Computed properties of MoOI3Cl (Cm)

MoOI3Cl was built from WOCl4 (I4) by replacing W by Mo, then replacing 75% of the Cl by I in an ordered pattern.

The geometry is from rev-vdW-DF2 (VASP, 520 eV cutoff) under symmetry constraints. Values from r2SCAN+rVV10 (VASP) follow a separate relaxation.

Computing times, on virtual CPUs of a shared Intel Xeon server
Method | k-points | One run
rev-vdW-DF2 (VASP) | 10×10×10 | not given
r2SCAN+rVV10 (VASP) | 10×10×10 | not given
PBEsol+DMFT (w2dynamics) | 10×10×10 | 19 min on 8 CPUs
One run is the wall time to compute the 6-atom cell from scratch, at fixed geometry with those k-points, plus any analysis of its bands, orbitals and charges, which differs between methods. DMFT's k-points and times are for primitive cells, which can have fewer atoms, and one run covers its bands and all the iterations of its loop.

The cell's proportions changed by 25% as it relaxed. The formation energy's elemental references include the I2 molecule. The density of states is a broadened average over interpolated bands, and can be 20% or more from the value at the Fermi level itself.

data_MoOI3Cl
_symmetry_space_group_name_H-M 'Cm'
_symmetry_Int_Tables_number 8
_cell_length_a 13.356
_cell_length_b 3.768
_cell_length_c 9.174
_cell_angle_alpha 90
_cell_angle_beta 132.63
_cell_angle_gamma 90
loop_
_atom_site_label
_atom_site_fract_x
_atom_site_fract_y
_atom_site_fract_z
O1 0.4335 0 0.0011
I1 0.0168 0 0.363
I2 0.1936 0 0.165
I3 0.861 0 0.6378
Cl1 0.7016 0 0.8317
Mo1 0.9329 0 0.0014

Property | rev-vdW-DF2 | r2SCAN+rVV10
Formation energy (eV/atom) | −0.991 | −0.989
Volume per atom (Å³) | 28.30 | 28.63
Density of states within 0.4 eV of E_F (states/eV per atom) | 0.53 | 0.46

It has no band gap in rev-vdW-DF2, and the states at the Fermi level are mainly Mo d and I p. Local-orbital LDA in the program SIESTA disagrees on the formation energy, giving −1.365 eV/atom. Dynamical mean-field theory (PBEsol+DMFT in w2dynamics; U = 3.7 eV and J = 0.53 eV on Mo d; a static U of 4 eV on Cl p and 3 eV on I p and 8 eV on O p) describes the paramagnet at 600 K. Such results depend on U and J, and some true Mott insulators stay metals. The paramagnet is a Fermi liquid. It has a mass enhancement of 1.1 and no large unscreened d moment.